Computed properties of K2VMnF6 (Fm-3m)

K2VMnF6 was derived from Rb2VMnF6 (Fm-3m) by replacing Rb by K.

How was it computed?
We optimised the atoms and lattice with plane-wave HSE06 in our DFT code, keeping the symmetry. For comparison we relaxed it with r2SCAN (our DFT code) and PBEsol+U (our DFT code; an effective U of 4.5 eV on Mn d and 3.1 eV on V d (orthogonalised atomic orbitals)).

Computing times, on virtual CPUs of a shared AMD EPYC server
Method | k-points | One run
HSE06 (our DFT code) | 5×5×5 | 38 s on 4 CPUs
r2SCAN (our DFT code) | 5×5×5 | 35 s on 1 CPU
PBEsol+U (our DFT code) | 5×5×5 | 16 s on 1 CPU
LAK (VASP) | 5×5×5 | not given
PBEsol+DMFT (w2dynamics) | 10×10×10 | not given
One run is the wall time to compute the 10-atom cell from scratch, at fixed geometry with those k-points, plus any analysis of its bands, orbitals and charges, which differs between methods. DMFT's k-points and times are for primitive cells, which can have fewer atoms, and one run covers its bands and all the iterations of its loop.

The formation energy's elemental references include antiferromagnetic fcc Mn. Bulk K2VMnF6 was computed with one antiparallel order, which can lower its symmetry. At its relaxed geometry under PBEsol, the parallel order ends about 50 meV per magnetic atom higher, and no other order was tried.

Where are the atoms?
The crystal is cubic (Fm-3m). Its primitive cell in POSCAR format:
K2VMnF6
1.0
0 4.1779 4.1779
4.1779 0 4.1779
4.1779 4.1779 0
F V Mn K
6 1 1 2
Direct
0.7482 0.2518 0.2518
0.2518 0.7482 0.7482
0.2518 0.7482 0.2518
0.7482 0.2518 0.7482
0.2518 0.2518 0.7482
0.7482 0.7482 0.2518
0.5 0.5 0.5
0 0 0
0.25 0.25 0.25
0.75 0.75 0.75

What does the calculation predict?
Property | HSE06 | r2SCAN | PBEsol+U
Band gap (eV) | 3.20 | 1.81 | 2.32
Formation energy (eV/atom) | −3.044 | −3.052 | n/a
Spin moment per atom (μB) | 0.20 | 0.20 | 0.20
Volume per atom (Å³) | 14.58 | 14.27 | 14.51
Bulk modulus (GPa) | n/a | n/a | 69

Local-orbital LDA in the program CP2K disagrees on the band gap, giving 0.78 eV. PBEsol in the program GPAW disagrees on the band gap, giving 0.83 eV. Dynamical mean-field theory (PBEsol+DMFT in w2dynamics; U = 6.8 eV and J = 0.76 eV on Mn d; U = 5.8 eV and J = 0.64 eV on V d; a static U of 12 eV on F p) describes the paramagnet at 600 K. Such results depend on U and J, and a gap is typically 0.6 eV off. The paramagnet is an insulator, whose states are 95% V and Mn d just below the gap and 86% just above. It has a gap of about 5.1 eV and unscreened d moments of up to 4.9 μB.

What is known of its stability?
At 0 K, HSE06 finds it unstable, with imaginary vibration at the zone centre (down to 43i cm⁻¹).